Tetragonal Zr5NbPt2 from first principles

This crystal was modelled from Nb3Pt (Pm-3n) by replacing 83.3% of the Nb by Zr in an ordered pattern.

How was it computed?
VASP relaxed the cell in r2SCAN, with PBE PAW potentials (Zr_sv, Nb_sv, Pt), a 450 eV cutoff, Gaussian smearing of 0.1 eV. That geometry also served for the hybrid HSE06 (VASP). A copy was also relaxed with PBEsol (VASP) and the machine-learned potential PET-OMAD-S.

Computing times, on virtual CPUs of a shared Intel Xeon server
Method | k-points | One run
r2SCAN (VASP) | 7×7×7 | not given
r2SCAN (GPAW) | 7×7×7 | 4.5 min on 8 CPUs
PBEsol (VASP) | 7×7×7 | not given
r2SCAN-L (VASP) | 7×7×7 | not given
HSE06 (VASP) | 6×6×6 | not given
PET-OMAD-S | n/a | under 1 s on 1 CPU
PBEsol+DMFT (w2dynamics) | 6×6×6 | not given
One run is the wall time to compute the 8-atom cell from scratch, at fixed geometry with those k-points, plus any analysis of its bands, orbitals and charges, which differs between methods. HSE06 (VASP) takes its exact exchange from every second k-point along each axis. DMFT's k-points and times are for primitive cells, which can have fewer atoms, and one run covers its bands and all the iterations of its loop.

HSE06 tends to make a metal's bands too wide and its moments too large, so a GGA is often nearer to measurement. The density of states is a broadened average over interpolated bands, and can be 20% or more from the value at the Fermi level itself.

What does the calculation predict?
Formation energy (eV/atom): r2SCAN gives −0.593, PBEsol gives −0.567, PET-OMAD-S gives −0.563
Volume per atom (Å³): r2SCAN gives 19.60, PBEsol gives 19.03, PET-OMAD-S gives 18.97
Bulk modulus (GPa): PET-OMAD-S gives 140
Density of states within 0.4 eV of E_F (states/eV per atom): r2SCAN gives 0.92, HSE06 gives 0.63, PBEsol gives 0.97

It has no band gap in r2SCAN. It has none in HSE06 either. Dynamical mean-field theory (PBEsol+DMFT in w2dynamics; U = 3 eV and J = 0.48 eV on Nb d) describes the paramagnet at 600 K. Such results depend on U and J. The paramagnet is a Fermi liquid. It has a mass enhancement of 1.0 and no large unscreened d moment.

What is known of its stability?
At 0 K, PET-OMAD-S finds no imaginary vibration in a supercell of 64 atoms. Its r2SCAN energy of mixing from Nb3Pt and Zr3Pt in the Pm-3n structure is −3 meV/atom.

Where are the atoms?
data_Zr5NbPt2
_symmetry_space_group_name_H-M 'P-4m2'
_symmetry_Int_Tables_number 115
_cell_length_a 5.413
_cell_length_b 5.413
_cell_length_c 5.352
_cell_angle_alpha 90
_cell_angle_beta 90
_cell_angle_gamma 90
loop_
_atom_site_label
_atom_site_fract_x
_atom_site_fract_y
_atom_site_fract_z
Zr1 0.2525 0 0.2468
Zr2 0.5 0.5 0.5
Nb1 0.5 0.5 0
Pt1 0 0.5 0.2498